Relaxed structures: CoAl3

In CoAl3, every Co atom was replaced by Rh or Pt. Each began in the structure of CoAl3, and the atoms and the lattice relaxed within its symmetry.

CoAl3 (P63/mmc), relaxed in MS-B86bl (VASP):
{"group": "P6_3/mmc", "cell": {"a": 4.142, "c": 7.531}, "sites": [["Al", "2b", 0, 0, 0.25], ["Al", "4f", "1/3", "2/3", 0.5763], ["Co", "2c", "1/3", "2/3", 0.25]]}

RhAl3 (P63/mmc), relaxed in r2SCAN+rVV10 (our DFT code):
{"group": "P6_3/mmc", "cell": {"a": 4.249, "c": 7.729}, "sites": [["Al", "2b", 0, 0, 0.25], ["Al", "4f", "1/3", "2/3", 0.5789], ["Rh", "2c", "1/3", "2/3", 0.25]]}

RhAl3 (P63/mmc), relaxed in MS-B86bl (VASP):
{"group": "P6_3/mmc", "cell": {"a": 4.277, "c": 7.766}, "sites": [["Al", "2b", 0, 0, 0.25], ["Al", "4f", "1/3", "2/3", 0.5779], ["Rh", "2c", "1/3", "2/3", 0.25]]}

PtAl3 (P63/mmc), unstable to distortion according to a learned potential, relaxed in r2SCAN+rVV10 (our DFT code):
{"group": "P6_3/mmc", "cell": {"a": 4.361, "c": 7.613}, "sites": [["Al", "2b", 0, 0, 0.25], ["Al", "4f", "1/3", "2/3", 0.5787], ["Pt", "2c", "1/3", "2/3", 0.25]]}

PtAl3 (P63/mmc), unstable to distortion according to a learned potential, relaxed in MS-B86bl (VASP):
{"group": "P6_3/mmc", "cell": {"a": 4.392, "c": 7.646}, "sites": [["Al", "2b", 0, 0, 0.25], ["Al", "4f", "1/3", "2/3", 0.5783], ["Pt", "2c", "1/3", "2/3", 0.25]]}

RhAl3 (P63/mmc), held on the lattice of CoAl3, relaxed in r2SCAN (our DFT code):
{"group": "P6_3/mmc", "cell": {"a": 4.116, "c": 7.5}, "sites": [["Al", "2b", 0, 0, 0.25], ["Al", "4f", "1/3", "2/3", 0.5788], ["Rh", "2c", "1/3", "2/3", 0.25]]}

RhAl3 (P63/mmc), held on the lattice of CoAl3, relaxed in PBEsol (our DFT code):
{"group": "P6_3/mmc", "cell": {"a": 4.119, "c": 7.488}, "sites": [["Al", "2b", 0, 0, 0.25], ["Al", "4f", "1/3", "2/3", 0.5784], ["Rh", "2c", "1/3", "2/3", 0.25]]}

RhAl3 (P63/mmc), held on the lattice of CoAl3, relaxed in LDA (VASP):
{"group": "P6_3/mmc", "cell": {"a": 4.088, "c": 7.432}, "sites": [["Al", "2b", 0, 0, 0.25], ["Al", "4f", "1/3", "2/3", 0.5785], ["Rh", "2c", "1/3", "2/3", 0.25]]}

RhAl3 (P63/mmc), held on the lattice of CoAl3, relaxed in r2SCAN+rVV10 (our DFT code):
{"group": "P6_3/mmc", "cell": {"a": 4.11, "c": 7.488}, "sites": [["Al", "2b", 0, 0, 0.25], ["Al", "4f", "1/3", "2/3", 0.5788], ["Rh", "2c", "1/3", "2/3", 0.25]]}

RhAl3 (P63/mmc), held on the lattice of CoAl3, relaxed in MS-B86bl (VASP):
{"group": "P6_3/mmc", "cell": {"a": 4.142, "c": 7.531}, "sites": [["Al", "2b", 0, 0, 0.25], ["Al", "4f", "1/3", "2/3", 0.5781], ["Rh", "2c", "1/3", "2/3", 0.25]]}

RhAl3 (P63/mmc), held on the lattice of CoAl3, relaxed in HSE06 (our DFT code):
{"group": "P6_3/mmc", "cell": {"a": 4.104, "c": 7.474}, "sites": [["Al", "2b", 0, 0, 0.25], ["Al", "4f", "1/3", "2/3", 0.5785], ["Rh", "2c", "1/3", "2/3", 0.25]]}
